Crystal record: WAs2 (Pa-3)

This crystal was derived from WAs2 (C2/m) by relaxing it anew from the pyrite structure.

How was it computed?
r2SCAN: meta-GGA DFT (VASP), gave the structure
PET-MAD-S 1.6: machine-learned potential, relaxed for itself

Computing times, on virtual CPUs of a shared Intel Xeon server
Method | k-points | One run
r2SCAN (VASP) | 5×5×5 | not given
r2SCAN (GPAW) | 5×5×5 | 78 s on 4 CPUs
LAK (VASP) | 5×5×5 | not given
OFR2 (VASP) | 5×5×5 | not given
PET-MAD-S 1.6 | n/a | under 1 s on 1 CPU
One run is the wall time to compute the 12-atom cell from scratch, at fixed geometry with those k-points, plus any analysis of its bands, orbitals and charges, which differs between methods.

A machine-learned potential finds that this structure, once disturbed, distorts and gains at least 346 meV per atom. The density of states is a broadened average over interpolated bands, and can be 20% or more from the value at the Fermi level itself.

Where are the atoms?
The crystal is cubic (Pa-3). Its primitive cell in POSCAR format:
WAs2
1.0
6.1876 0 0
0 6.1876 0
0 0 6.1876
W As
4 8
Direct
0 0 0
0.5 0 0.5
0 0.5 0.5
0.5 0.5 0
0.3763 0.3763 0.3763
0.1237 0.6237 0.8763
0.6237 0.8763 0.1237
0.8763 0.1237 0.6237
0.6237 0.6237 0.6237
0.8763 0.3763 0.1237
0.3763 0.1237 0.8763
0.1237 0.8763 0.3763

What does the calculation predict?
Property | Method and value
Formation energy (eV/atom) | r2SCAN gives 0.569, PET-MAD-S 1.6 gives 0.462
Volume per atom (Å³) | r2SCAN gives 19.74, PET-MAD-S 1.6 gives 19.87
Bulk modulus (GPa) | PET-MAD-S 1.6 gives 150
Density of states within 0.4 eV of E_F (states/eV per atom) | r2SCAN gives 1.25

It has no band gap in r2SCAN, and the states at the Fermi level are mainly W d.

What has been measured?
A sample of this composition has been made, with a cell that fits C2/m (Taylor et al., 1965).

What is known of its stability?
At 0 K, PET-MAD-S 1.6 finds it unstable, with imaginary vibration at the zone centre (down to 124i cm⁻¹). In r2SCAN another structure, of space group C2/m, lies 642 meV/atom lower.